Hf2WSiO8 (Pm)

This crystal was modelled from Hf2SnSiO8 (Pm; itself made from SnO2 by substitution) by replacing Sn by W.

Method
Structure relaxed by PBEsol in the program VASP. Relaxed separately: the machine-learned potential PET-OMat-S.

Computing times, on virtual CPUs of a shared server
Method | k-points | One run
PBEsol (VASP) | 6×9×3 | 3.7 min on 1 CPU
PET-OMat-S | n/a | under 1 s on 1 CPU
One run is the wall time to compute the 12-atom cell from scratch, at fixed geometry with those k-points, plus any analysis of its bands, orbitals and charges, which differs between methods.

A machine-learned potential finds that this structure, once disturbed, distorts and gains at least 69 meV per atom. The density of states is a broadened average over interpolated bands, and can be 20% or more from the value at the Fermi level itself.

Properties
Property | PBEsol | PET-OMat-S
Formation energy (eV/atom) | −2.849 | n/a
Volume per atom (Å³) | 10.94 | 11.45
Density of states within 0.4 eV of E_F (states/eV per atom) | 0.23 | n/a

It has no band gap in PBEsol, and the states at the Fermi level are mainly W d.

Stability
At 0 K, PET-OMat-S finds it unstable, with imaginary vibration at the zone centre (down to 177i cm⁻¹).

Structure
The crystal is monoclinic (Pm). Its primitive cell in fractional coordinates:
a, b, c = 4.691, 2.983, 9.378 Å; α, β, γ = 90°, 89.98°, 90°
O 0.2599 0 0.1323
O 0.8137 0.5 0.0908
O 0.2124 0.5 0.3874
O 0.6903 0 0.3462
O 0.3129 0 0.6614
O 0.8101 0.5 0.6048
O 0.17 0.5 0.9149
O 0.725 0 0.8732
Si 0.999 0 0.9993
W 0.499 0.5 0.2276
Hf 0.5053 0.5 0.7664
Hf 0.0024 0 0.4956